Monoclinic Pt8Te3Se5 from first principles

This crystal was derived from PtTe (R-3m) by replacing 62.5% of the Te by Se in an ordered pattern.

Structure relaxed by r2SCAN+D3(BJ) in the program VASP. Relaxed separately: rev-vdW-DF2 (VASP).

Computing times, on virtual CPUs of a shared Intel Xeon server
Method | k-points | One run
r2SCAN+D3(BJ) (VASP) | 5×5×5 | not given
r2SCAN+D3(BJ) (GPAW) | 5×5×5 | 11 min on 8 CPUs
rev-vdW-DF2 (VASP) | 5×5×5 | not given
One run is the wall time to compute the 16-atom cell from scratch, at fixed geometry with those k-points, plus any analysis of its bands, orbitals and charges, which differs between methods.

The density of states is a broadened average over interpolated bands, and can be 20% or more from the value at the Fermi level itself.

The crystal is monoclinic (Cm). Its primitive cell in extended XYZ format, in Å:
16
Lattice="-3.8206 6.6207 0.0026 -3.8206 -6.6207 -0.0026 -3.8206 -2.204 6.5654" pbc="T T T"
Te -1.91 -1.079 1.262
Te -5.731 -1.102 1.283
Te -5.731 -1.121 5.268
Se -3.853 -4.434 1.364
Se -3.788 2.187 1.367
Se -7.641 -4.378 5.21
Se -7.642 2.243 5.213
Se -9.552 -1.131 5.171
Pt -7.644 0.056 2.571
Pt -5.731 3.243 2.407
Pt -5.731 -3.364 2.524
Pt -3.818 0.056 2.571
Pt -7.689 -2.236 4.009
Pt -5.731 1.175 4.121
Pt -5.731 -5.513 4.171
Pt -3.773 -2.236 4.009

Formation energy (eV/atom): r2SCAN+D3(BJ) gives −0.343, rev-vdW-DF2 gives −0.284
Volume per atom (Å³): r2SCAN+D3(BJ) gives 20.76, rev-vdW-DF2 gives 21.11
Density of states within 0.4 eV of E_F (states/eV per atom): r2SCAN+D3(BJ) gives 0.44, rev-vdW-DF2 gives 0.49

It has no band gap in r2SCAN+D3(BJ), and the states at the Fermi level are mainly Pt d and Se p.